Relaxed structures: TiTaSi4

One point defect at a time was put into TiTaSi4: Ta-on-Si antisite (site 3 of 4); Ti vacancy; Ta vacancy. The perfect cell has 30 atoms. Its lattice was held, and the atoms relaxed.

A neutral Ta-on-Si antisite (site 3 of 4) in TiTaSi4 (Amm2), 30-atom cell, relaxed in PBEsol (VASP):
30
Lattice="-3.5757 -1.7643 -6.7784 3.5757 1.7643 -6.7784 3.5757 -7.0573 0" pbc="T T T"
Ti 1.782 -3.596 -12.168
Si 3.521 -7.044 -10.233
Si 1.772 -5.292 -10.183
Si -0.054 -3.536 -10.243
Si 3.63 -3.542 -10.233
Ta 1.788 -1.764 -10.083
Ta -0.016 -5.275 -8.202
Ta 3.576 -5.293 -8.209
Ta -0.198 -1.758 -8.199
Ta 3.774 -1.77 -8.199
Si 1.76 -3.392 -7.674
Si 1.816 -0.137 -7.674
Si 1.725 -7.009 -7.479
Si 5.426 -3.576 -7.479
Si -1.788 -3.529 -7.402
Si 3.535 -3.527 -6.004
Si 0.041 -0.002 -6.004
Si 0 -7.057 -5.803
Si -0.009 -3.535 -5.757
Si 3.585 0.006 -5.757
Ti 1.788 -1.764 -5.467
Ti 1.833 -5.298 -5.409
Ti 5.318 -5.288 -5.409
Ti -1.782 -1.697 -5.39
Si 1.836 -3.532 -3.485
Si 0.054 -1.757 -3.465
Si 1.739 0.003 -3.485
Si 1.804 -7.058 -3.405
Si 3.576 -5.293 -3.433
Ta 0.016 -0.018 -1.423

A neutral Ti vacancy in TiTaSi4 (Amm2), 30-atom cell, relaxed in PBEsol (VASP):
29
Lattice="-3.5757 -1.7643 -6.7784 3.5757 1.7643 -6.7784 3.5757 -7.0573 0" pbc="T T T"
Ti 1.786 -3.524 -12.189
Si 1.778 -1.736 -10.281
Si 0.039 0.002 -10.316
Si 1.785 -5.3 -10.211
Si 0.01 -3.539 -10.214
Si 3.576 -3.529 -10.228
Ta 0 -5.293 -8.226
Ta 3.59 -5.295 -8.232
Ta 0.027 -1.76 -8.218
Ta 3.561 -1.762 -8.232
Si 1.791 -7.09 -7.477
Si -1.791 -3.496 -7.477
Si 1.769 -3.544 -7.512
Si 5.383 -3.514 -7.512
Si 1.788 0 -7.427
Si 3.576 -3.529 -5.946
Si 0.07 -7.184 -5.845
Si -0.07 -3.402 -5.845
Si -0.087 -0.138 -5.816
Si 3.663 0.138 -5.816
Ti 1.79 -5.298 -5.411
Ti 5.324 -5.299 -5.389
Ti 1.828 -1.758 -5.389
Si 1.798 -7.085 -3.503
Si -0.039 -1.767 -3.538
Si 3.565 -5.283 -3.436
Si 1.791 -3.522 -3.432
Si 1.788 0 -3.418
Ta 3.548 -7.062 -1.439

A neutral Ta vacancy in TiTaSi4 (Amm2), 30-atom cell, relaxed in PBEsol (VASP):
29
Lattice="-3.5757 -1.7643 -6.7784 3.5757 1.7643 -6.7784 3.5757 -7.0573 0" pbc="T T T"
Ti 1.778 -3.523 -12.145
Si 1.788 -5.293 -10.201
Si 3.579 -3.517 -10.223
Si -0.004 -3.491 -10.129
Si 1.751 -1.769 -10.111
Si 0.004 -0.037 -10.129
Ta -0.002 -5.293 -8.185
Ta 3.578 -5.293 -8.185
Ta 3.606 -1.76 -8.202
Si 1.858 -7.177 -7.585
Si -1.683 -3.382 -7.619
Si 1.717 -3.409 -7.585
Si 1.683 -0.147 -7.619
Si 5.364 -3.529 -7.458
Si 3.576 0 -6.046
Si 0.024 -7.044 -5.901
Si -0.001 -3.488 -5.949
Si 3.552 -3.542 -5.901
Si 0.001 -0.041 -5.949
Ti 1.788 -5.293 -5.378
Ti 5.374 -5.298 -5.367
Ti -1.825 -1.775 -5.367
Ti 1.825 -1.754 -5.367
Si 1.771 -7.049 -3.44
Si 3.573 -5.304 -3.445
Si 1.805 -3.537 -3.44
Si 0 -1.764 -3.45
Si 1.825 0.005 -3.333
Ta 3.545 -7.061 -1.424
